Relaxed structures: Ru3Rh

The amount of Co in Ru3Rh was varied, by putting it in place of one Rh atom (site 2 of 2) in cells of 36 and 24 atoms. In each cell the atoms and the lattice relaxed.

Ru3Rh (P-6m2), relaxed in r2SCAN:
{"group": "P-6m2", "cell": {"a": 2.706, "c": 25.635}, "sites": [["Rh", "1e", "2/3", "1/3", 0], ["Rh", "2i", "2/3", "1/3", 0.1673], ["Ru", "1f", "2/3", "1/3", 0.5], ["Ru", "2h", "1/3", "2/3", 0.0836], ["Ru", "2h", "1/3", "2/3", 0.2522], ["Ru", "2h", "1/3", "2/3", 0.417], ["Ru", "2i", "2/3", "1/3", 0.334]]}

Ru3Rh (P-6m2), relaxed in PBEsol:
{"group": "P-6m2", "cell": {"a": 2.693, "c": 25.539}, "sites": [["Rh", "1e", "2/3", "1/3", 0], ["Rh", "2i", "2/3", "1/3", 0.1672], ["Ru", "1f", "2/3", "1/3", 0.5], ["Ru", "2h", "1/3", "2/3", 0.0836], ["Ru", "2h", "1/3", "2/3", 0.252], ["Ru", "2h", "1/3", "2/3", 0.4169], ["Ru", "2i", "2/3", "1/3", 0.334]]}

Ru3Rh (P-6m2), relaxed in r2SCAN+rVV10:
{"group": "P-6m2", "cell": {"a": 2.698, "c": 25.571}, "sites": [["Rh", "1e", "2/3", "1/3", 0], ["Rh", "2i", "2/3", "1/3", 0.1672], ["Ru", "1f", "2/3", "1/3", 0.5], ["Ru", "2h", "1/3", "2/3", 0.0836], ["Ru", "2h", "1/3", "2/3", 0.2521], ["Ru", "2h", "1/3", "2/3", 0.4169], ["Ru", "2i", "2/3", "1/3", 0.334]]}

Ru3Rh (P-6m2), relaxed in HSE06:
{"group": "P-6m2", "cell": {"a": 2.687, "c": 25.442}, "sites": [["Rh", "1e", "2/3", "1/3", 0], ["Rh", "2i", "2/3", "1/3", 0.1671], ["Ru", "1f", "2/3", "1/3", 0.5], ["Ru", "2h", "1/3", "2/3", 0.0837], ["Ru", "2h", "1/3", "2/3", 0.2522], ["Ru", "2h", "1/3", "2/3", 0.4167], ["Ru", "2i", "2/3", "1/3", 0.3339]]}

Ru3Rh (P-6m2), relaxed in HISS:
{"group": "P-6m2", "cell": {"a": 2.676, "c": 25.314}, "sites": [["Rh", "1e", "2/3", "1/3", 0], ["Rh", "2i", "2/3", "1/3", 0.1671], ["Ru", "1f", "2/3", "1/3", 0.5], ["Ru", "2h", "1/3", "2/3", 0.0836], ["Ru", "2h", "1/3", "2/3", 0.2523], ["Ru", "2h", "1/3", "2/3", 0.4168], ["Ru", "2i", "2/3", "1/3", 0.3339]]}

Co substituting for Rh (site 2 of 2) in Ru3Rh (P-6m2), 11.1% Co, spin-polarized, relaxed in r2SCAN:
{"group": "P-62m", "cell": {"a": 4.679, "c": 25.59}, "sites": [["Co", "1a", 0, 0, 0], ["Rh", "2c", "1/3", "2/3", 0], ["Rh", "2e", 0, 0, 0.1661], ["Rh", "4h", "1/3", "2/3", 0.166], ["Ru", "1b", 0, 0, 0.5], ["Ru", "2d", "1/3", "2/3", 0.5], ["Ru", "2e", 0, 0, 0.3334], ["Ru", "4h", "1/3", "2/3", 0.3334], ["Ru", "6i", 0, 0.6665, 0.4166], ["Ru", "6i", 0, 0.6669, 0.2512], ["Ru", "6i", 0, 0.6719, 0.0821]]}

Co substituting for Rh (site 2 of 2) in Ru3Rh (P-6m2), 11.1% Co, spin-polarized, relaxed in PBEsol:
{"group": "P-62m", "cell": {"a": 4.655, "c": 25.479}, "sites": [["Co", "1a", 0, 0, 0], ["Rh", "2c", "1/3", "2/3", 0], ["Rh", "2e", 0, 0, 0.166], ["Rh", "4h", "1/3", "2/3", 0.1657], ["Ru", "1b", 0, 0, 0.5], ["Ru", "2d", "1/3", "2/3", 0.5], ["Ru", "2e", 0, 0, 0.3332], ["Ru", "4h", "1/3", "2/3", 0.3332], ["Ru", "6i", 0, 0.6665, 0.4165], ["Ru", "6i", 0, 0.6668, 0.2508], ["Ru", "6i", 0, 0.6726, 0.0818]]}

Co substituting for Rh (site 2 of 2) in Ru3Rh (P-6m2), 11.1% Co, spin-polarized, relaxed in r2SCAN+rVV10:
{"group": "P-62m", "cell": {"a": 4.666, "c": 25.524}, "sites": [["Co", "1a", 0, 0, 0], ["Rh", "2c", "1/3", "2/3", 0], ["Rh", "2e", 0, 0, 0.1661], ["Rh", "4h", "1/3", "2/3", 0.166], ["Ru", "1b", 0, 0, 0.5], ["Ru", "2d", "1/3", "2/3", 0.5], ["Ru", "2e", 0, 0, 0.3333], ["Ru", "4h", "1/3", "2/3", 0.3333], ["Ru", "6i", 0, 0.3282, 0.0821], ["Ru", "6i", 0, 0.3331, 0.2511], ["Ru", "6i", 0, 0.3335, 0.4166]]}

Co substituting for Rh (site 2 of 2) in Ru3Rh (P-6m2), 11.1% Co, spin-polarized, relaxed in HSE06:
{"group": "P-62m", "cell": {"a": 4.652, "c": 25.401}, "sites": [["Co", "1a", 0, 0, 0], ["Rh", "2c", "1/3", "2/3", 0], ["Rh", "2e", 0, 0, 0.1662], ["Rh", "4h", "1/3", "2/3", 0.1665], ["Ru", "1b", 0, 0, 0.5], ["Ru", "2d", "1/3", "2/3", 0.5], ["Ru", "2e", 0, 0, 0.3336], ["Ru", "4h", "1/3", "2/3", 0.3337], ["Ru", "6i", 0, 0.6662, 0.4167], ["Ru", "6i", 0, 0.6675, 0.2518], ["Ru", "6i", 0, 0.67, 0.0828]]}

Co substituting for Rh (site 2 of 2) in Ru3Rh (P-6m2), 11.1% Co, spin-polarized, relaxed in HISS (doubtful):
{"group": "P-62m", "cell": {"a": 4.636, "c": 25.777}, "sites": [["Co", "1a", 0, 0, 0], ["Rh", "2c", "1/3", "2/3", 0], ["Rh", "2e", 0, 0, 0.1681], ["Rh", "4h", "1/3", "2/3", 0.1674], ["Ru", "1b", 0, 0, 0.5], ["Ru", "2d", "1/3", "2/3", 0.5], ["Ru", "2e", 0, 0, 0.3353], ["Ru", "4h", "1/3", "2/3", 0.3355], ["Ru", "6i", 0, 0.6659, 0.2527], ["Ru", "6i", 0, 0.6666, 0.4171], ["Ru", "6i", 0, 0.6731, 0.0842]]}

Co substituting for Rh (site 2 of 2) in Ru3Rh (P-6m2), 16.7% Co, spin-polarized, relaxed in r2SCAN:
{"group": "P-6m2", "cell": {"a": 2.7, "c": 51.111}, "sites": [["Co", "1e", "2/3", "1/3", 0], ["Rh", "1f", "2/3", "1/3", 0.5], ["Rh", "2i", "2/3", "1/3", 0.0814], ["Rh", "2i", "2/3", "1/3", 0.4159], ["Ru", "2h", "1/3", "2/3", 0.0393], ["Ru", "2h", "1/3", "2/3", 0.1242], ["Ru", "2h", "1/3", "2/3", 0.207], ["Ru", "2h", "1/3", "2/3", 0.2904], ["Ru", "2h", "1/3", "2/3", 0.3732], ["Ru", "2h", "1/3", "2/3", 0.458], ["Ru", "2i", "2/3", "1/3", 0.1652], ["Ru", "2i", "2/3", "1/3", 0.2487], ["Ru", "2i", "2/3", "1/3", 0.3321]]}

Co substituting for Rh (site 2 of 2) in Ru3Rh (P-6m2), 16.7% Co, spin-polarized, relaxed in PBEsol:
{"group": "P-6m2", "cell": {"a": 2.687, "c": 50.87}, "sites": [["Co", "1e", "2/3", "1/3", 0], ["Rh", "1f", "2/3", "1/3", 0.5], ["Rh", "2i", "2/3", "1/3", 0.081], ["Rh", "2i", "2/3", "1/3", 0.4159], ["Ru", "2h", "1/3", "2/3", 0.0387], ["Ru", "2h", "1/3", "2/3", 0.1237], ["Ru", "2h", "1/3", "2/3", 0.2066], ["Ru", "2h", "1/3", "2/3", 0.2902], ["Ru", "2h", "1/3", "2/3", 0.3731], ["Ru", "2h", "1/3", "2/3", 0.458], ["Ru", "2i", "2/3", "1/3", 0.1649], ["Ru", "2i", "2/3", "1/3", 0.2484], ["Ru", "2i", "2/3", "1/3", 0.332]]}

Co substituting for Rh (site 2 of 2) in Ru3Rh (P-6m2), 16.7% Co, spin-polarized, relaxed in r2SCAN+rVV10:
{"group": "P-6m2", "cell": {"a": 2.692, "c": 50.979}, "sites": [["Co", "1e", "2/3", "1/3", 0], ["Rh", "1f", "2/3", "1/3", 0.5], ["Rh", "2i", "2/3", "1/3", 0.0814], ["Rh", "2i", "2/3", "1/3", 0.4159], ["Ru", "2h", "1/3", "2/3", 0.0393], ["Ru", "2h", "1/3", "2/3", 0.1241], ["Ru", "2h", "1/3", "2/3", 0.2069], ["Ru", "2h", "1/3", "2/3", 0.2904], ["Ru", "2h", "1/3", "2/3", 0.3732], ["Ru", "2h", "1/3", "2/3", 0.458], ["Ru", "2i", "2/3", "1/3", 0.1652], ["Ru", "2i", "2/3", "1/3", 0.2487], ["Ru", "2i", "2/3", "1/3", 0.3321]]}

Co substituting for Rh (site 2 of 2) in Ru3Rh (P-6m2), 16.7% Co, spin-polarized, relaxed in HSE06:
{"group": "P-6m2", "cell": {"a": 2.68, "c": 50.904}, "sites": [["Co", "1e", "2/3", "1/3", 0], ["Rh", "1f", "2/3", "1/3", 0.5], ["Rh", "2i", "2/3", "1/3", 0.0826], ["Rh", "2i", "2/3", "1/3", 0.4163], ["Ru", "2h", "1/3", "2/3", 0.0407], ["Ru", "2h", "1/3", "2/3", 0.1253], ["Ru", "2h", "1/3", "2/3", 0.2077], ["Ru", "2h", "1/3", "2/3", 0.2911], ["Ru", "2h", "1/3", "2/3", 0.3735], ["Ru", "2h", "1/3", "2/3", 0.4581], ["Ru", "2i", "2/3", "1/3", 0.1661], ["Ru", "2i", "2/3", "1/3", 0.2494], ["Ru", "2i", "2/3", "1/3", 0.3326]]}
